LaLuScMg3 (I4/mmm)

This crystal was derived from LaSc2Ag3 (P4/mmm) by replacing 50% of the Sc by Lu in an ordered pattern, then replacing Ag by Mg.

We optimised the atoms and lattice with plane-wave r2SCAN, keeping the symmetry. For comparison we relaxed it with the hybrid HSE06 and PBEsol.

Computing times, on virtual CPUs of a shared Intel Xeon server
Method | k-points | One run
r2SCAN | 6×6×6 | 3.8 min on 1 CPU
PBEsol | 6×6×6 | 3.2 min on 1 CPU
HSE06 | 6×6×6 | 2.6 min on 16 CPUs
HISS | 6×6×6 | 2.6 min on 16 CPUs
One run is the wall time to compute the 12-atom cell from scratch, at fixed geometry with those k-points, plus any analysis of its bands, orbitals and charges, which differs between methods.

HSE06 tends to make a metal's bands too wide and its moments too large, so a GGA is often nearer to measurement. The density of states is a broadened average over interpolated bands, and can be 20% or more from the value at the Fermi level itself.

The crystal is tetragonal (I4/mmm). Its primitive cell in fractional coordinates:
a, b, c = 5.264, 5.264, 12.166 Å; α, β, γ = 102.49°, 102.49°, 90°
Lu 0.1734 0.1734 0.3468
Lu 0.8266 0.8266 0.6532
Sc 0.6725 0.6725 0.3449
Sc 0.3275 0.3275 0.6551
Mg 0.25 0.75 0.5
Mg 0.75 0.25 0.5
Mg 0.0966 0.5966 0.1932
Mg 0.5966 0.0966 0.1932
Mg 0.4034 0.9034 0.8068
Mg 0.9034 0.4034 0.8068
La 0 0 0
La 0.5 0.5 0

At 0 K, r2SCAN finds no imaginary vibration at the zone centre.

Formation energy (eV/atom): r2SCAN gives −0.061, HSE06 gives −0.078, PBEsol gives −0.030
Volume per atom (Å³): r2SCAN gives 26.74, HSE06 gives 27.02, PBEsol gives 25.70
Density of states within 0.4 eV of E_F (states/eV per atom): r2SCAN gives 1.00, HSE06 gives 0.85, PBEsol gives 1.06
Highest phonon at Γ (cm⁻¹): r2SCAN gives 239, PBEsol gives 239

It has no band gap in r2SCAN, and the states at the Fermi level are mainly Sc d, La d and Lu d. It has none in HSE06 or HISS either.